Relaxed structures: CuSn3O4

Biaxial strain was applied to CuSn3O4 in the (001) plane. Positive strain is tensile. Indices refer to the conventional cell of the ordered crystal (P4mm). The atoms and the rest of the lattice relaxed, so that the only stress is the imposed one.

CuSn3O4 (P4mm), relaxed in r2SCAN+D3(BJ) (VASP):
{"group": "P4mm", "cell": {"a": 3.803, "c": 9.03}, "sites": [["Cu", "1b", 0.5, 0.5, 0.9379], ["O", "2c", 0, 0.5, 0.5011], ["O", "2c", 0, 0.5, 0.9772], ["Sn", "1a", 0, 0, 0.1018], ["Sn", "1a", 0, 0, 0.6302], ["Sn", "1b", 0.5, 0.5, 0.3736]]}

CuSn3O4 (P4mm), relaxed in PBE+D3(BJ) (VASP):
{"group": "P4mm", "cell": {"a": 3.844, "c": 8.869}, "sites": [["Cu", "1b", 0.5, 0.5, 0.9325], ["O", "2c", 0, 0.5, 0.5042], ["O", "2c", 0, 0.5, 0.9725], ["Sn", "1a", 0, 0, 0.1019], ["Sn", "1a", 0, 0, 0.6379], ["Sn", "1b", 0.5, 0.5, 0.3744]]}

CuSn3O4 (P4mm), -1.6% biaxial strain in the (001) plane, relaxed in r2SCAN+D3(BJ) (VASP):
{"group": "P4mm", "cell": {"a": 3.742, "c": 9.163}, "sites": [["Cu", "1b", 0.5, 0.5, 0.9355], ["O", "2c", 0, 0.5, 0.5005], ["O", "2c", 0, 0.5, 0.9786], ["Sn", "1a", 0, 0, 0.1043], ["Sn", "1a", 0, 0, 0.6296], ["Sn", "1b", 0.5, 0.5, 0.3724]]}

CuSn3O4 (P4mm), -1.6% biaxial strain in the (001) plane, relaxed in PBE+D3(BJ) (VASP):
{"group": "P4mm", "cell": {"a": 3.783, "c": 9.012}, "sites": [["Cu", "1b", 0.5, 0.5, 0.9302], ["O", "2c", 0, 0.5, 0.5033], ["O", "2c", 0, 0.5, 0.9743], ["Sn", "1a", 0, 0, 0.1047], ["Sn", "1a", 0, 0, 0.6368], ["Sn", "1b", 0.5, 0.5, 0.373]]}

CuSn3O4 (P4mm), -0.8% biaxial strain in the (001) plane, relaxed in r2SCAN+D3(BJ) (VASP):
{"group": "P4mm", "cell": {"a": 3.772, "c": 9.101}, "sites": [["Cu", "1b", 0.5, 0.5, 0.9372], ["O", "2c", 0, 0.5, 0.5004], ["O", "2c", 0, 0.5, 0.9782], ["Sn", "1a", 0, 0, 0.1033], ["Sn", "1a", 0, 0, 0.6295], ["Sn", "1b", 0.5, 0.5, 0.3727]]}

CuSn3O4 (P4mm), -0.8% biaxial strain in the (001) plane, relaxed in PBE+D3(BJ) (VASP):
{"group": "P4mm", "cell": {"a": 3.814, "c": 8.94}, "sites": [["Cu", "1b", 0.5, 0.5, 0.9314], ["O", "2c", 0, 0.5, 0.5037], ["O", "2c", 0, 0.5, 0.9734], ["Sn", "1a", 0, 0, 0.1033], ["Sn", "1a", 0, 0, 0.6373], ["Sn", "1b", 0.5, 0.5, 0.3736]]}

CuSn3O4 (P4mm), +0.8% biaxial strain in the (001) plane, relaxed in r2SCAN+D3(BJ) (VASP):
{"group": "P4mm", "cell": {"a": 3.833, "c": 8.96}, "sites": [["Cu", "1b", 0.5, 0.5, 0.9386], ["O", "2c", 0, 0.5, 0.5017], ["O", "2c", 0, 0.5, 0.9762], ["Sn", "1a", 0, 0, 0.1002], ["Sn", "1a", 0, 0, 0.6309], ["Sn", "1b", 0.5, 0.5, 0.3745]]}

CuSn3O4 (P4mm), +0.8% biaxial strain in the (001) plane, relaxed in PBE+D3(BJ) (VASP):
{"group": "P4mm", "cell": {"a": 3.875, "c": 8.795}, "sites": [["Cu", "1b", 0.5, 0.5, 0.9335], ["O", "2c", 0, 0.5, 0.5047], ["O", "2c", 0, 0.5, 0.9716], ["Sn", "1a", 0, 0, 0.1005], ["Sn", "1a", 0, 0, 0.6385], ["Sn", "1b", 0.5, 0.5, 0.3751]]}

CuSn3O4 (P4mm), +1.6% biaxial strain in the (001) plane, relaxed in r2SCAN+D3(BJ) (VASP):
{"group": "P4mm", "cell": {"a": 3.864, "c": 8.881}, "sites": [["Cu", "1b", 0.5, 0.5, 0.9391], ["O", "2c", 0, 0.5, 0.5025], ["O", "2c", 0, 0.5, 0.975], ["Sn", "1a", 0, 0, 0.0985], ["Sn", "1a", 0, 0, 0.6319], ["Sn", "1b", 0.5, 0.5, 0.3755]]}

CuSn3O4 (P4mm), +1.6% biaxial strain in the (001) plane, relaxed in PBE+D3(BJ) (VASP):
{"group": "P4mm", "cell": {"a": 3.906, "c": 8.718}, "sites": [["Cu", "1b", 0.5, 0.5, 0.9342], ["O", "2c", 0, 0.5, 0.5054], ["O", "2c", 0, 0.5, 0.9704], ["Sn", "1a", 0, 0, 0.0989], ["Sn", "1a", 0, 0, 0.6393], ["Sn", "1b", 0.5, 0.5, 0.376]]}

CuSn3O4 (P4mm), +1.6% biaxial strain in the (001) plane, other dimensions held, relaxed in r2SCAN+D3(BJ) (VASP):
{"group": "P4mm", "cell": {"a": 3.864, "c": 9.029}, "sites": [["Cu", "1b", 0.5, 0.5, 0.9415], ["O", "2c", 0, 0.5, 0.5012], ["O", "2c", 0, 0.5, 0.9767], ["Sn", "1a", 0, 0, 0.0985], ["Sn", "1a", 0, 0, 0.6285], ["Sn", "1b", 0.5, 0.5, 0.3757]]}

CuSn3O4 (P4mm), +1.6% biaxial strain in the (001) plane, other dimensions held, relaxed in PBE+D3(BJ) (VASP):
{"group": "P4mm", "cell": {"a": 3.906, "c": 8.868}, "sites": [["Cu", "1b", 0.5, 0.5, 0.936], ["O", "2c", 0, 0.5, 0.5044], ["O", "2c", 0, 0.5, 0.9719], ["Sn", "1a", 0, 0, 0.0986], ["Sn", "1a", 0, 0, 0.6362], ["Sn", "1b", 0.5, 0.5, 0.3766]]}
